Relaxed structures: InSc2N3

The amount of O in InSc2N3 was varied, by putting it in place of one N atom (next to 4 Sc) in cells of 24 and 12 atoms. In each cell the atoms and the lattice relaxed.

InSc2N3 (P3m1), relaxed in LDA (VASP):
{"group": "P3m1", "cell": {"a": 3.443, "c": 8.34}, "sites": [["In", "1b", "1/3", "2/3", 0.3319], ["N", "1a", 0, 0, 0.7498], ["N", "1b", "1/3", "2/3", 0.0743], ["N", "1c", "2/3", "1/3", 0.4239], ["Sc", "1a", 0, 0, 0.9989], ["Sc", "1c", "2/3", "1/3", 0.6712]]}

O substituting for N (next to 4 Sc) in InSc2N3 (P3m1), 8.33% O, spin-polarized, relaxed in LDA (VASP):
{"group": "P3m1", "cell": {"a": 6.895, "c": 8.321}, "sites": [["In", "1c", "2/3", "1/3", 0.3347], ["In", "3d", 0.1669, 0.3337, 0.3321], ["N", "1b", "1/3", "2/3", 0.4225], ["N", "1c", "2/3", "1/3", 0.0766], ["N", "3d", 0.1655, 0.3311, 0.0726], ["N", "3d", 0.3317, 0.1658, 0.4258], ["N", "3d", 0.5008, 0.0016, 0.747], ["O", "1a", 0, 0, 0.7476], ["Sc", "1a", 0, 0, 0.0009], ["Sc", "1b", "1/3", "2/3", 0.6702], ["Sc", "3d", 0.337, 0.1685, 0.6718], ["Sc", "3d", 0.5007, 0.0015, 0.9998]]}

O substituting for N (next to 4 Sc) in InSc2N3 (P3m1), 16.7% O, spin-polarized, relaxed in LDA (VASP):
12
Lattice="1.7258 -2.9892 0 -3.4517 0 0 0 0 -16.6177" pbc="T T T"
Sc 0 0 -16.615
N 0 0 -14.541
Sc 0 -1.993 -13.888
N 0 -1.993 -11.821
In -1.726 -0.996 -11.069
N -1.726 -0.996 -8.896
Sc 0 0 -8.317
O 0 0 -6.203
Sc 0 -1.993 -5.564
N 0 -1.993 -3.55
In -1.726 -0.996 -2.773
N -1.726 -0.996 -0.626
